Relaxed structures: Ca5Mg4Y

Films of Ca5Mg4Y with (101) faces were cut to different thicknesses. Each has the bulk's composition, and bare surfaces. Indices refer to the conventional cell of the ordered crystal (P4/mmm). The in-plane lattice was held at the bulk's, and all atoms relaxed.

The (101) surface of Ca5Mg4Y (P4/mmm), 3.8 Å film, relaxed in r2SCAN:
10
Lattice="21.7665 0 0 0 3.9073 0 0 0 16.0774" pbc="T T F"
Ca 12.702 0 6.183
Mg 1.783 1.954 6.617
Mg 6.862 1.954 7.345
Ca 16.281 0 7.797
Ca 21.058 0 8.039
Y 10.174 1.954 8.039
Ca 4.068 0 8.28
Mg 13.487 1.954 8.733
Mg 18.566 1.954 9.46
Ca 7.647 0 9.895

The (101) surface of Ca5Mg4Y (P4/mmm), 3.8 Å film, relaxed in PBEsol:
10
Lattice="21.3578 0 0 0 3.8601 0 0 0 16.0774" pbc="T T F"
Ca 12.319 0 6.058
Mg 1.991 1.93 6.898
Ca 15.962 0 7.27
Mg 6.627 1.93 7.536
Ca 20.662 0 8.039
Y 9.983 1.93 8.039
Mg 13.339 1.93 8.541
Ca 4.005 0 8.807
Mg 17.976 1.93 9.18
Ca 7.648 0 10.019

The (101) surface of Ca5Mg4Y (P4/mmm), 7.6 Å film, relaxed in r2SCAN:
20
Lattice="21.7665 0 0 0 3.9073 0 0 0 19.8725" pbc="T T F"
Ca 12.382 0 6.17
Ca 17.416 0 6.993
Mg 2.551 1.954 6.963
Mg 5.889 1.954 7.781
Ca 21.431 0 7.881
Y 9.587 1.954 8.023
Mg 14.646 1.954 7.972
Mg 18.987 1.954 9.351
Ca 3.458 0 9.47
Ca 12.284 0 9.689
Ca 7.356 0 10.184
Ca 16.182 0 10.402
Mg 0.653 1.954 10.521
Y 10.053 1.954 11.849
Mg 4.994 1.954 11.901
Ca 19.976 0 11.992
Mg 13.751 1.954 12.091
Ca 2.224 0 12.879
Mg 17.089 1.954 12.91
Ca 7.258 0 13.703

The (101) surface of Ca5Mg4Y (P4/mmm), 7.6 Å film, relaxed in PBEsol:
20
Lattice="21.3578 0 0 0 3.8601 0 0 0 19.8725" pbc="T T F"
Ca 12.099 0 6.227
Ca 17.101 0 7.03
Mg 2.522 1.93 6.965
Mg 5.805 1.93 7.757
Ca 21.024 0 7.878
Mg 14.359 1.93 8.001
Y 9.425 1.93 8.094
Mg 18.63 1.93 9.382
Ca 3.405 0 9.459
Ca 12.054 0 9.709
Ca 7.218 0 10.164
Ca 15.867 0 10.413
Mg 0.642 1.93 10.49
Y 9.846 1.93 11.779
Mg 4.913 1.93 11.872
Ca 19.605 0 11.994
Mg 13.467 1.93 12.115
Ca 2.171 0 12.842
Mg 16.749 1.93 12.908
Ca 7.172 0 13.645

The (101) surface of Ca5Mg4Y (P4/mmm), 11.4 Å film, relaxed in r2SCAN:
30
Lattice="21.7665 0 0 0 3.9073 0 0 0 23.6676" pbc="T T F"
Ca 12.925 0 6.583
Mg 2.559 1.954 6.583
Ca 17.099 0 7.152
Mg 5.907 1.954 7.305
Ca 21.428 0 7.678
Y 9.703 1.954 7.954
Mg 14.752 1.954 8.764
Ca 3.498 0 9.074
Mg 19.046 1.954 9.28
Ca 7.183 0 9.779
Ca 12.127 0 10.051
Mg 0.868 1.954 10.198
Ca 16.624 0 10.943
Mg 4.925 1.954 11.556
Ca 20.349 0 11.834
Y 9.466 1.954 11.834
Mg 14.006 1.954 12.111
Ca 2.307 0 12.725
Mg 18.064 1.954 13.47
Ca 6.804 0 13.617
Ca 11.749 0 13.889
Mg 21.652 1.954 14.387
Ca 15.433 0 14.594
Mg 4.179 1.954 14.904
Y 9.229 1.954 15.713
Ca 19.27 0 15.99
Mg 13.024 1.954 16.363
Ca 1.832 0 16.516
Ca 6.006 0 17.085
Mg 16.373 1.954 17.085

The (101) surface of Ca5Mg4Y (P4/mmm), 11.4 Å film, relaxed in PBEsol:
30
Lattice="21.3578 0 0 0 3.8601 0 0 0 23.6676" pbc="T T F"
Mg 2.514 1.93 6.628
Ca 12.64 0 6.664
Ca 16.758 0 7.2
Mg 5.84 1.93 7.354
Ca 21.019 0 7.721
Y 9.536 1.93 8.059
Mg 14.451 1.93 8.811
Ca 3.452 0 9.093
Mg 18.675 1.93 9.312
Ca 7.073 0 9.816
Ca 11.871 0 10.103
Mg 0.866 1.93 10.215
Ca 16.305 0 10.952
Mg 4.835 1.93 11.542
Ca 19.967 0 11.834
Y 9.288 1.93 11.834
Mg 13.741 1.93 12.125
Ca 2.271 0 12.715
Mg 17.71 1.93 13.452
Ca 6.705 0 13.565
Ca 11.502 0 13.851
Mg 21.259 1.93 14.356
Ca 15.124 0 14.575
Mg 4.125 1.93 14.856
Y 9.04 1.93 15.608
Ca 18.915 0 15.947
Mg 12.736 1.93 16.313
Ca 1.817 0 16.467
Ca 5.936 0 17.004
Mg 16.062 1.93 17.04

The (101) surface of Ca5Mg4Y (P4/mmm), 15.2 Å film, relaxed in r2SCAN:
40
Lattice="21.7665 0 0 0 3.9073 0 0 0 27.4626" pbc="T T F"
Mg 2.53 1.954 6.358
Ca 12.878 0 6.683
Ca 17.036 0 7.172
Mg 5.929 1.954 7.194
Ca 21.43 0 7.629
Y 9.781 1.954 8.08
Mg 14.722 1.954 8.844
Ca 3.465 0 8.854
Mg 19.019 1.954 9.224
Ca 7.156 0 9.694
Ca 12.208 0 10.25
Mg 0.951 1.954 10.158
Ca 16.619 0 10.955
Mg 4.856 1.954 11.263
Ca 20.414 0 11.674
Y 9.362 1.954 11.877
Mg 14.142 1.954 12.404
Ca 2.448 0 12.656
Mg 18.196 1.954 13.36
Ca 6.475 0 13.459
Ca 11.747 0 14.004
Mg 0.027 1.954 14.102
Ca 15.774 0 14.807
Mg 4.081 1.954 15.059
Y 8.86 1.954 15.586
Ca 19.576 0 15.788
Mg 13.366 1.954 16.199
Ca 1.603 0 16.507
Ca 6.015 0 17.213
Mg 17.272 1.954 17.304
Ca 11.067 0 17.768
Mg 20.97 1.954 18.239
Ca 14.758 0 18.609
Mg 3.5 1.954 18.619
Y 8.442 1.954 19.383
Ca 18.559 0 19.834
Ca 1.187 0 20.29
Mg 12.294 1.954 20.269
Ca 5.344 0 20.78
Mg 15.693 1.954 21.105

The (101) surface of Ca5Mg4Y (P4/mmm), 15.2 Å film, relaxed in PBEsol:
40
Lattice="21.3578 0 0 0 3.8601 0 0 0 27.4626" pbc="T T F"
Mg 2.51 1.93 6.439
Ca 12.621 0 6.788
Ca 16.693 0 7.247
Mg 5.894 1.93 7.265
Ca 21.034 0 7.698
Y 9.619 1.93 8.186
Ca 3.452 0 8.906
Mg 14.42 1.93 8.926
Mg 18.651 1.93 9.288
Ca 7.079 0 9.754
Mg 0.963 1.93 10.188
Ca 11.931 0 10.315
Ca 16.297 0 10.995
Mg 4.815 1.93 11.301
Ca 20.044 0 11.696
Y 9.174 1.93 11.905
Mg 13.85 1.93 12.433
Ca 2.424 0 12.663
Mg 17.846 1.93 13.357
Ca 6.417 0 13.469
Ca 11.463 0 13.994
Mg 0.034 1.93 14.105
Ca 15.456 0 14.799
Mg 4.03 1.93 15.03
Y 8.706 1.93 15.558
Ca 19.194 0 15.767
Mg 13.066 1.93 16.161
Ca 1.584 0 16.468
Ca 5.949 0 17.147
Mg 16.917 1.93 17.275
Ca 10.801 0 17.708
Mg 20.587 1.93 18.175
Mg 3.46 1.93 18.536
Ca 14.428 0 18.557
Y 8.261 1.93 19.277
Ca 18.204 0 19.764
Ca 1.187 0 20.215
Mg 11.987 1.93 20.197
Ca 5.259 0 20.675
Mg 15.371 1.93 21.024
